Relaxed structures: Co2GaAl

In Co2GaAl, every Co atom was replaced by Ni, Ru or Ir. Each began in the structure of Co2GaAl, and the atoms and the lattice relaxed within its symmetry.

Co2GaAl (P4/mmm), relaxed in vdW-DF-cx (VASP):
{"group": "P4/mmm", "cell": {"a": 2.841, "c": 5.653}, "sites": [["Al", "1d", 0.5, 0.5, 0.5], ["Co", "2g", 0, 0, 0.2491], ["Ga", "1c", 0.5, 0.5, 0]]}

Co2GaAl (P4/mmm), relaxed in BEEF-vdW (VASP):
{"group": "P4/mmm", "cell": {"a": 2.875, "c": 5.726}, "sites": [["Al", "1d", 0.5, 0.5, 0.5], ["Co", "2g", 0, 0, 0.2509], ["Ga", "1c", 0.5, 0.5, 0]]}

Co2GaAl (P4/mmm), relaxed in revTPSS (VASP):
{"group": "P4/mmm", "cell": {"a": 2.831, "c": 5.641}, "sites": [["Al", "1d", 0.5, 0.5, 0.5], ["Co", "2g", 0, 0, 0.2493], ["Ga", "1c", 0.5, 0.5, 0]]}

Ni2GaAl (P4/mmm), relaxed in vdW-DF-cx (VASP):
{"group": "P4/mmm", "cell": {"a": 2.893, "c": 5.671}, "sites": [["Al", "1d", 0.5, 0.5, 0.5], ["Ga", "1c", 0.5, 0.5, 0], ["Ni", "2g", 0, 0, 0.2502]]}

Ni2GaAl (P4/mmm), relaxed in revTPSS (VASP):
{"group": "P4/mmm", "cell": {"a": 2.881, "c": 5.647}, "sites": [["Al", "1d", 0.5, 0.5, 0.5], ["Ga", "1c", 0.5, 0.5, 0], ["Ni", "2g", 0, 0, 0.2497]]}

Ru2GaAl (P4/mmm), relaxed in vdW-DF-cx (VASP):
{"group": "P4/mmm", "cell": {"a": 2.991, "c": 5.971}, "sites": [["Al", "1d", 0.5, 0.5, 0.5], ["Ga", "1c", 0.5, 0.5, 0], ["Ru", "2g", 0, 0, 0.249]]}

Ru2GaAl (P4/mmm), relaxed in revTPSS (VASP):
{"group": "P4/mmm", "cell": {"a": 2.986, "c": 5.963}, "sites": [["Al", "1d", 0.5, 0.5, 0.5], ["Ga", "1c", 0.5, 0.5, 0], ["Ru", "2g", 0, 0, 0.249]]}

Ir2GaAl (P4/mmm), relaxed in vdW-DF-cx (VASP):
{"group": "P4/mmm", "cell": {"a": 3.014, "c": 6.022}, "sites": [["Al", "1d", 0.5, 0.5, 0.5], ["Ga", "1c", 0.5, 0.5, 0], ["Ir", "2g", 0, 0, 0.252]]}

Ir2GaAl (P4/mmm), relaxed in BEEF-vdW (VASP):
{"group": "P4/mmm", "cell": {"a": 3.033, "c": 6.123}, "sites": [["Al", "1d", 0.5, 0.5, 0.5], ["Ga", "1c", 0.5, 0.5, 0], ["Ir", "2g", 0, 0, 0.2537]]}

Ir2GaAl (P4/mmm), relaxed in revTPSS (VASP):
{"group": "P4/mmm", "cell": {"a": 3.004, "c": 6.003}, "sites": [["Al", "1d", 0.5, 0.5, 0.5], ["Ga", "1c", 0.5, 0.5, 0], ["Ir", "2g", 0, 0, 0.2518]]}

Ru2GaAl (P4/mmm), held on the lattice of Co2GaAl, relaxed in r2SCAN (our DFT code):
{"group": "P4/mmm", "cell": {"a": 2.837, "c": 5.654}, "sites": [["Al", "1d", 0.5, 0.5, 0.5], ["Ga", "1c", 0.5, 0.5, 0], ["Ru", "2g", 0, 0, 0.2509]]}

Ru2GaAl (P4/mmm), held on the lattice of Co2GaAl, relaxed in PBEsol (our DFT code):
{"group": "P4/mmm", "cell": {"a": 2.835, "c": 5.644}, "sites": [["Al", "1d", 0.5, 0.5, 0.5], ["Ga", "1c", 0.5, 0.5, 0], ["Ru", "2g", 0, 0, 0.2507]]}

Ru2GaAl (P4/mmm), held on the lattice of Co2GaAl, relaxed in vdW-DF-cx (VASP):
{"group": "P4/mmm", "cell": {"a": 2.841, "c": 5.653}, "sites": [["Al", "1d", 0.5, 0.5, 0.5], ["Ga", "1c", 0.5, 0.5, 0], ["Ru", "2g", 0, 0, 0.2505]]}

Ru2GaAl (P4/mmm), held on the lattice of Co2GaAl, relaxed in revTPSS (VASP):
{"group": "P4/mmm", "cell": {"a": 2.832, "c": 5.641}, "sites": [["Al", "1d", 0.5, 0.5, 0.5], ["Ga", "1c", 0.5, 0.5, 0], ["Ru", "2g", 0, 0, 0.2506]]}
